Orthorhombic MgMn4Ge from first principles

The starting structure is that of Ni4AlGe (Pmc21), with Ni replaced by Mn, and Al replaced by Mg.

VASP relaxed the atoms and the lattice in PBE, with PBE PAW potentials (Mg, Mn_pv, Ge_d), a 520 eV cutoff, Gaussian smearing of 0.1 eV and 7×4×5 k-points along the computed cell's own vectors. The spins are collinear and spin–orbit coupling is left out, so no moment has an orbital part. An atom's moment is the part within a sphere round it, so the atoms' moments needn't add up to the cell's. In a test, such moments on V to Ni lay typically 0.2 to 0.4 μB from measured ordered moments. In a test, a search of spin orders like the one below ended with antiparallel spins for three in four known antiferromagnets, and with parallel ones for seven in eight ferromagnets.

Computing times, on virtual CPUs of a shared server
Method | k-points | Work | Runs | Total CPU time
PBE (VASP) | 7×4×5 | 1 cell of 12 atoms, relaxed | 14 | 6.7 h
A total includes any relaxation, mostly from another method's geometry, and further runs for band edges, spin states, other properties or references, whose cells and meshes can differ.

The PBE formation energy is against the pure elements, each relaxed by the same method, and has no fitted corrections. In a test on known compounds, such values lay typically 0.05 eV per atom from measured enthalpies, and over 0.18 in one case of ten.

Property | Method and value
Net spin moment of the 12-atom cell | PBE gives 1.35 μB
Formation energy | PBE gives 0.127 eV/atom
Volume | PBE gives 13.77 Å³ per atom

In PBE the state given has antiparallel spins that don't cancel, and no gap or one of under 0.1 eV. Its spins started with sizes of 4 μB on Mn. The crystal was first relaxed from a start with parallel spins, and two other patterns of signs were then tried at that geometry. The lower lay 62 meV per atom of Mn below the first state, so it was relaxed in its turn and is the one given. The first had parallel spins, with a net moment of 18.97 μB for this cell. An order that wasn't tried may lie lower. The relaxation kept the symmetry of the atoms and their starting spins. Any distortions of under 0.02 Å were then averaged out.

As the formation energy is positive, the crystal is unstable against its elements in this method.

The crystal is orthorhombic, Pmc21 (No. 26), with a = 3.977 Å, b = 7.818 Å, c = 5.315 Å. These and the sites are of the conventional cell, and the computed one has 12 atoms.

Element | Site | Position | Spin moment in PBE (μB)
Mg | 2b | 1/2, 0.1539, 0.3482 | 0.01
Mn | 2b | 1/2, 0.4987, 0.4281 | 2.81
Mn | 2a | 0, 0.0105, 0.0766 | 2.89
Mn | 2b | 1/2, 0.1890, 0.8567 | −2.51
Mn | 2a | 0, 0.3318, 0.1385 | −2.58
Ge | 2a | 0, 0.6636, 0.1519 | 0.01